Relaxed structures: Y5Ge3

In Y5Ge3, one Ge atom in 12 was replaced by Si, Zn or As. All runs used one cell of 32 atoms, in which the atoms and the lattice relaxed.

Y5Ge3 (P63/mcm), relaxed in HSE12s:
{"group": "P6_3/mcm", "cell": {"a": 8.499, "c": 6.436}, "sites": [["Ge", "6g", 0, 0.3939, 0.75], ["Y", "4d", "1/3", "2/3", 0], ["Y", "6g", 0, 0.2425, 0.25]]}

Si substituting for Ge in Y5Ge3 (P63/mcm), 1 in 12, relaxed in r2SCAN:
{"group": "Amm2", "cell": {"a": 12.878, "b": 14.711, "c": 8.494}, "sites": [["Ge", "2b", 0.5, 0, 0.6067], ["Ge", "4c", 0.2498, 0, 0.3931], ["Ge", "4d", 0, 0.1964, 0.1963], ["Ge", "4e", 0.5, 0.1966, 0.1966], ["Ge", "8f", 0.2499, 0.1966, 0.8035], ["Si", "2a", 0, 0, 0.6066], ["Y", "2a", 0, 0, 0.2437], ["Y", "2b", 0.5, 0, 0.2429], ["Y", "4c", 0.2491, 0, 0.757], ["Y", "4d", 0, 0.1211, 0.8778], ["Y", "4e", 0.5, 0.1214, 0.8785], ["Y", "8f", 0.1245, 0.166, 0.5004], ["Y", "8f", 0.2497, 0.1215, 0.1214], ["Y", "8f", 0.3749, 0.1668, 0.5]]}

Si substituting for Ge in Y5Ge3 (P63/mcm), 1 in 12, relaxed in PBEsol:
{"group": "Amm2", "cell": {"a": 12.662, "b": 14.578, "c": 8.418}, "sites": [["Ge", "2b", 0.5, 0, 0.6056], ["Ge", "4c", 0.2498, 0, 0.3942], ["Ge", "4d", 0, 0.197, 0.1968], ["Ge", "4e", 0.5, 0.1971, 0.1971], ["Ge", "8f", 0.2498, 0.1971, 0.803], ["Si", "2a", 0, 0, 0.6055], ["Y", "2a", 0, 0, 0.2435], ["Y", "2b", 0.5, 0, 0.2425], ["Y", "4c", 0.2491, 0, 0.7573], ["Y", "4d", 0, 0.1209, 0.878], ["Y", "4e", 0.5, 0.1212, 0.8787], ["Y", "8f", 0.1245, 0.1659, 0.5004], ["Y", "8f", 0.2497, 0.1213, 0.1212], ["Y", "8f", 0.3749, 0.1668, 0.5]]}

Si substituting for Ge in Y5Ge3 (P63/mcm), 1 in 12, relaxed in r2SCAN+SOC:
{"group": "Amm2", "cell": {"a": 12.878, "b": 14.709, "c": 8.493}, "sites": [["Ge", "2b", 0.5, 0, 0.6067], ["Ge", "4c", 0.2497, 0, 0.3932], ["Ge", "4d", 0, 0.1965, 0.1963], ["Ge", "4e", 0.5, 0.1966, 0.1966], ["Ge", "8f", 0.2499, 0.1966, 0.8035], ["Si", "2a", 0, 0, 0.6065], ["Y", "2a", 0, 0, 0.2438], ["Y", "2b", 0.5, 0, 0.2429], ["Y", "4c", 0.2491, 0, 0.7569], ["Y", "4d", 0, 0.1212, 0.8778], ["Y", "4e", 0.5, 0.1214, 0.8785], ["Y", "8f", 0.1245, 0.166, 0.5004], ["Y", "8f", 0.2497, 0.1216, 0.1214], ["Y", "8f", 0.3749, 0.1668, 0.5]]}

Si substituting for Ge in Y5Ge3 (P63/mcm), 1 in 12, relaxed in HSE06:
{"group": "Amm2", "cell": {"a": 12.852, "b": 14.7, "c": 8.488}, "sites": [["Ge", "2b", 0.5, 0, 0.6059], ["Ge", "4c", 0.2499, 0, 0.3939], ["Ge", "4d", 0, 0.1968, 0.1967], ["Ge", "4e", 0.5, 0.197, 0.197], ["Ge", "8f", 0.2498, 0.197, 0.8031], ["Si", "2a", 0, 0, 0.6059], ["Y", "2a", 0, 0, 0.2433], ["Y", "2b", 0.5, 0, 0.2423], ["Y", "4c", 0.2491, 0, 0.7576], ["Y", "4d", 0, 0.1208, 0.878], ["Y", "4e", 0.5, 0.121, 0.8788], ["Y", "8f", 0.1245, 0.1658, 0.5005], ["Y", "8f", 0.2496, 0.1212, 0.1211], ["Y", "8f", 0.3748, 0.1668, 0.5]]}

Si substituting for Ge in Y5Ge3 (P63/mcm), 1 in 12, relaxed in HSE12s:
{"group": "Amm2", "cell": {"a": 12.865, "b": 14.711, "c": 8.494}, "sites": [["Ge", "2b", 0.5, 0, 0.6058], ["Ge", "4c", 0.2499, 0, 0.394], ["Ge", "4d", 0, 0.1969, 0.1967], ["Ge", "4e", 0.5, 0.197, 0.197], ["Ge", "8f", 0.2498, 0.197, 0.8031], ["Si", "2a", 0, 0, 0.6058], ["Y", "2a", 0, 0, 0.2435], ["Y", "2b", 0.5, 0, 0.2425], ["Y", "4c", 0.2491, 0, 0.7574], ["Y", "4d", 0, 0.1209, 0.8779], ["Y", "4e", 0.5, 0.1212, 0.8787], ["Y", "8f", 0.1245, 0.1658, 0.5005], ["Y", "8f", 0.2496, 0.1213, 0.1212], ["Y", "8f", 0.3748, 0.1668, 0.5]]}

Zn substituting for Ge in Y5Ge3 (P63/mcm), 1 in 12, relaxed in r2SCAN:
{"group": "Amm2", "cell": {"a": 12.963, "b": 14.712, "c": 8.494}, "sites": [["Ge", "2a", 0, 0, 0.6059], ["Ge", "4c", 0.2505, 0, 0.3948], ["Ge", "4d", 0, 0.1966, 0.197], ["Ge", "4e", 0.5, 0.1973, 0.1963], ["Ge", "8f", 0.2486, 0.197, 0.8039], ["Y", "2a", 0, 0, 0.2423], ["Y", "2b", 0.5, 0, 0.2408], ["Y", "4c", 0.2482, 0, 0.7581], ["Y", "4d", 0, 0.1216, 0.8785], ["Y", "4e", 0.5, 0.1202, 0.8765], ["Y", "8f", 0.1243, 0.1667, 0.4998], ["Y", "8f", 0.249, 0.1217, 0.1219], ["Y", "8f", 0.3751, 0.1655, 0.5017], ["Zn", "2b", 0.5, 0, 0.5992]]}

Zn substituting for Ge in Y5Ge3 (P63/mcm), 1 in 12, relaxed in PBEsol:
{"group": "Amm2", "cell": {"a": 12.721, "b": 14.598, "c": 8.416}, "sites": [["Ge", "2a", 0, 0, 0.6049], ["Ge", "4c", 0.2507, 0, 0.3953], ["Ge", "4d", 0, 0.1969, 0.1973], ["Ge", "4e", 0.5, 0.1976, 0.1974], ["Ge", "8f", 0.2489, 0.1972, 0.8034], ["Y", "2a", 0, 0, 0.2421], ["Y", "2b", 0.5, 0, 0.2411], ["Y", "4c", 0.247, 0, 0.7573], ["Y", "4d", 0, 0.1215, 0.8784], ["Y", "4e", 0.5, 0.1208, 0.8781], ["Y", "8f", 0.1245, 0.1669, 0.4997], ["Y", "8f", 0.2489, 0.1216, 0.1216], ["Y", "8f", 0.3746, 0.1665, 0.5015], ["Zn", "2b", 0.5, 0, 0.5993]]}

Zn substituting for Ge in Y5Ge3 (P63/mcm), 1 in 12, relaxed in r2SCAN+SOC:
{"group": "Amm2", "cell": {"a": 12.961, "b": 14.714, "c": 8.493}, "sites": [["Ge", "2a", 0, 0, 0.6059], ["Ge", "4c", 0.2506, 0, 0.3948], ["Ge", "4d", 0, 0.1966, 0.1969], ["Ge", "4e", 0.5, 0.1973, 0.1963], ["Ge", "8f", 0.2485, 0.197, 0.8039], ["Y", "2a", 0, 0, 0.2424], ["Y", "2b", 0.5, 0, 0.2411], ["Y", "4c", 0.2481, 0, 0.7579], ["Y", "4d", 0, 0.1216, 0.8784], ["Y", "4e", 0.5, 0.1204, 0.8765], ["Y", "8f", 0.1243, 0.1667, 0.4998], ["Y", "8f", 0.249, 0.1217, 0.1219], ["Y", "8f", 0.3751, 0.1657, 0.5017], ["Zn", "2b", 0.5, 0, 0.5994]]}

Zn substituting for Ge in Y5Ge3 (P63/mcm), 1 in 12, relaxed in HSE06:
{"group": "Amm2", "cell": {"a": 12.951, "b": 14.709, "c": 8.495}, "sites": [["Ge", "2b", 0.5, 0, 0.6052], ["Ge", "4c", 0.2501, 0, 0.3956], ["Ge", "4d", 0, 0.1978, 0.1965], ["Ge", "4e", 0.5, 0.1971, 0.1975], ["Ge", "8f", 0.2516, 0.1975, 0.8035], ["Y", "2a", 0, 0, 0.2394], ["Y", "2b", 0.5, 0, 0.2418], ["Y", "4c", 0.2517, 0, 0.7592], ["Y", "4d", 0, 0.1199, 0.8767], ["Y", "4e", 0.5, 0.1213, 0.8789], ["Y", "8f", 0.125, 0.1655, 0.5014], ["Y", "8f", 0.2511, 0.1213, 0.1217], ["Y", "8f", 0.376, 0.1666, 0.5], ["Zn", "2a", 0, 0, 0.5985]]}

Zn substituting for Ge in Y5Ge3 (P63/mcm), 1 in 12, relaxed in HSE12s:
{"group": "Amm2", "cell": {"a": 12.958, "b": 14.732, "c": 8.503}, "sites": [["Ge", "2a", 0, 0, 0.6053], ["Ge", "4c", 0.2506, 0, 0.3958], ["Ge", "4d", 0, 0.197, 0.1975], ["Ge", "4e", 0.5, 0.1977, 0.1966], ["Ge", "8f", 0.2483, 0.1975, 0.8035], ["Y", "2a", 0, 0, 0.2421], ["Y", "2b", 0.5, 0, 0.2394], ["Y", "4c", 0.2481, 0, 0.7588], ["Y", "4d", 0, 0.1214, 0.8788], ["Y", "4e", 0.5, 0.1204, 0.877], ["Y", "8f", 0.1241, 0.1665, 0.5], ["Y", "8f", 0.2488, 0.1214, 0.1218], ["Y", "8f", 0.3749, 0.1663, 0.5011], ["Zn", "2b", 0.5, 0, 0.5982]]}

As substituting for Ge in Y5Ge3 (P63/mcm), 1 in 12, relaxed in r2SCAN:
{"group": "Amm2", "cell": {"a": 12.831, "b": 14.72, "c": 8.496}, "sites": [["As", "2b", 0.5, 0, 0.6105], ["Ge", "2a", 0, 0, 0.6075], ["Ge", "4c", 0.25, 0, 0.3922], ["Ge", "4d", 0, 0.1965, 0.1965], ["Ge", "4e", 0.5, 0.1962, 0.1963], ["Ge", "8f", 0.2512, 0.1961, 0.8033], ["Y", "2a", 0, 0, 0.2435], ["Y", "2b", 0.5, 0, 0.2434], ["Y", "4c", 0.2484, 0, 0.7564], ["Y", "4d", 0, 0.1215, 0.8786], ["Y", "4e", 0.5, 0.1224, 0.8799], ["Y", "8f", 0.1254, 0.1671, 0.4999], ["Y", "8f", 0.2508, 0.1217, 0.1213], ["Y", "8f", 0.3751, 0.167, 0.4994]]}

As substituting for Ge in Y5Ge3 (P63/mcm), 1 in 12, relaxed in PBEsol:
{"group": "Amm2", "cell": {"a": 12.618, "b": 14.585, "c": 8.42}, "sites": [["As", "2b", 0.5, 0, 0.6093], ["Ge", "2a", 0, 0, 0.6063], ["Ge", "4c", 0.2497, 0, 0.3933], ["Ge", "4d", 0, 0.197, 0.1971], ["Ge", "4e", 0.5, 0.1968, 0.1968], ["Ge", "8f", 0.2513, 0.1967, 0.8027], ["Y", "2a", 0, 0, 0.2432], ["Y", "2b", 0.5, 0, 0.2432], ["Y", "4c", 0.249, 0, 0.7568], ["Y", "4d", 0, 0.1212, 0.8788], ["Y", "4e", 0.5, 0.1222, 0.88], ["Y", "8f", 0.1253, 0.1671, 0.4999], ["Y", "8f", 0.2508, 0.1215, 0.1211], ["Y", "8f", 0.3752, 0.1666, 0.4994]]}

As substituting for Ge in Y5Ge3 (P63/mcm), 1 in 12, relaxed in r2SCAN+SOC:
{"group": "Amm2", "cell": {"a": 12.832, "b": 14.718, "c": 8.495}, "sites": [["As", "2b", 0.5, 0, 0.6104], ["Ge", "2a", 0, 0, 0.6075], ["Ge", "4c", 0.25, 0, 0.3922], ["Ge", "4d", 0, 0.1965, 0.1965], ["Ge", "4e", 0.5, 0.1962, 0.1963], ["Ge", "8f", 0.2512, 0.1961, 0.8032], ["Y", "2a", 0, 0, 0.2436], ["Y", "2b", 0.5, 0, 0.2434], ["Y", "4c", 0.2484, 0, 0.7563], ["Y", "4d", 0, 0.1215, 0.8786], ["Y", "4e", 0.5, 0.1225, 0.8798], ["Y", "8f", 0.1254, 0.1671, 0.4999], ["Y", "8f", 0.2508, 0.1217, 0.1213], ["Y", "8f", 0.3751, 0.167, 0.4994]]}

As substituting for Ge in Y5Ge3 (P63/mcm), 1 in 12, relaxed in HSE06:
{"group": "Amm2", "cell": {"a": 12.808, "b": 14.708, "c": 8.489}, "sites": [["As", "2b", 0.5, 0, 0.6096], ["Ge", "2a", 0, 0, 0.6066], ["Ge", "4c", 0.2501, 0, 0.393], ["Ge", "4d", 0, 0.1969, 0.1969], ["Ge", "4e", 0.5, 0.1966, 0.1967], ["Ge", "8f", 0.2513, 0.1965, 0.8028], ["Y", "2a", 0, 0, 0.2428], ["Y", "2b", 0.5, 0, 0.243], ["Y", "4c", 0.2484, 0, 0.757], ["Y", "4d", 0, 0.1212, 0.8789], ["Y", "4e", 0.5, 0.1221, 0.8802], ["Y", "8f", 0.1254, 0.1671, 0.4998], ["Y", "8f", 0.2509, 0.1214, 0.121], ["Y", "8f", 0.3752, 0.1668, 0.4996]]}

As substituting for Ge in Y5Ge3 (P63/mcm), 1 in 12, relaxed in HSE12s:
{"group": "Amm2", "cell": {"a": 12.822, "b": 14.718, "c": 8.495}, "sites": [["As", "2b", 0.5, 0, 0.6095], ["Ge", "2a", 0, 0, 0.6065], ["Ge", "4c", 0.25, 0, 0.3931], ["Ge", "4d", 0, 0.197, 0.197], ["Ge", "4e", 0.5, 0.1967, 0.1968], ["Ge", "8f", 0.2513, 0.1966, 0.8027], ["Y", "2a", 0, 0, 0.243], ["Y", "2b", 0.5, 0, 0.2432], ["Y", "4c", 0.2484, 0, 0.7568], ["Y", "4d", 0, 0.1213, 0.8788], ["Y", "4e", 0.5, 0.1222, 0.88], ["Y", "8f", 0.1254, 0.1671, 0.4998], ["Y", "8f", 0.2509, 0.1215, 0.1211], ["Y", "8f", 0.3752, 0.1668, 0.4996]]}
